Relaxed structures: La2HfZrO7

Hydrostatic pressure was applied to La2HfZrO7. The atoms and the lattice relaxed at each pressure.

La2HfZrO7 (Cm), at 5 GPa, relaxed in r2SCAN:
{"group": "Cm", "cell": {"a": 7.858, "b": 6.911, "c": 5.355, "beta": 90.03}, "sites": [["Hf", "2a", 0.2755, 0, 0.5], ["La", "4b", 0, 0.2408, 0.9999], ["O", "2a", 0, 0.5, 0.2692], ["O", "2a", 0.0007, 0, 0.4997], ["O", "2a", 0.4999, 0, 0.7307], ["O", "4b", 0.2497, 0.2483, 0.7406], ["O", "4b", 0.2497, 0.2481, 0.2597], ["Zr", "2a", 0.2252, 0.5, 0.5]]}

La2HfZrO7 (Cm), at 5 GPa, relaxed in PBEsol:
{"group": "Cm", "cell": {"a": 7.808, "b": 6.876, "c": 5.312, "beta": 90.01}, "sites": [["Hf", "2a", 0.2755, 0, 0.5001], ["La", "4b", 0.0001, 0.2401, 0.9999], ["O", "2a", 0, 0.5, 0.732], ["O", "2a", 0.0005, 0, 0.5], ["O", "2a", 0.5, 0, 0.268], ["O", "4b", 0.2496, 0.2485, 0.2584], ["O", "4b", 0.2497, 0.2483, 0.7417], ["Zr", "2a", 0.2252, 0.5, 0.5]]}

La2HfZrO7 (Cm), at 10 GPa, relaxed in r2SCAN:
{"group": "Cm", "cell": {"a": 7.826, "b": 6.828, "c": 5.298, "beta": 90.01}, "sites": [["Hf", "2a", 0.2761, 0, 0.5], ["La", "4b", 0.5, 0.2623, 0.9998], ["O", "2a", 0.0009, 0, 0.5009], ["O", "2a", 0.4999, 0, 0.2682], ["O", "2a", 0.4999, 0, 0.7314], ["O", "4b", 0.2497, 0.2483, 0.258], ["O", "4b", 0.2497, 0.2484, 0.742], ["Zr", "2a", 0.2244, 0.5, 0.4999]]}

La2HfZrO7 (Cm), at 10 GPa, relaxed in PBEsol:
{"group": "Cm", "cell": {"a": 7.778, "b": 6.793, "c": 5.254, "beta": 90.0}, "sites": [["Hf", "2a", 0.2762, 0, 0.5], ["La", "4b", 0, 0.237, 0.0001], ["O", "2a", 0, 0.5, 0.2673], ["O", "2a", 0.0005, 0, 0.4996], ["O", "2a", 0.5, 0, 0.7329], ["O", "4b", 0.2497, 0.2485, 0.7432], ["O", "4b", 0.2497, 0.2485, 0.2568], ["Zr", "2a", 0.2246, 0.5, 0.5]]}

La2HfZrO7 (Cm), at 15 GPa, relaxed in r2SCAN:
{"group": "Cm", "cell": {"a": 7.794, "b": 6.76, "c": 5.247, "beta": 90.01}, "sites": [["Hf", "2a", 0.2767, 0, 0.5], ["La", "4b", 0, 0.2352, 0], ["O", "2a", 0, 0.5, 0.7324], ["O", "2a", 0.0008, 0, 0.5], ["O", "2a", 0.4998, 0, 0.2676], ["O", "4b", 0.2497, 0.2486, 0.2566], ["O", "4b", 0.2497, 0.2481, 0.7433], ["Zr", "2a", 0.2239, 0.5, 0.5]]}

La2HfZrO7 (Cm), at 15 GPa, relaxed in PBEsol:
{"group": "Cm", "cell": {"a": 7.747, "b": 6.722, "c": 5.203, "beta": 90.0}, "sites": [["Hf", "2a", 0.2767, 0, 0.5], ["La", "4b", 0, 0.2343, 0.9999], ["O", "2a", 0, 0.5, 0.7335], ["O", "2a", 0.0006, 0, 0.5003], ["O", "2a", 0.4999, 0, 0.2664], ["O", "4b", 0.2497, 0.2486, 0.2554], ["O", "4b", 0.2497, 0.2485, 0.7446], ["Zr", "2a", 0.2241, 0.5, 0.5]]}
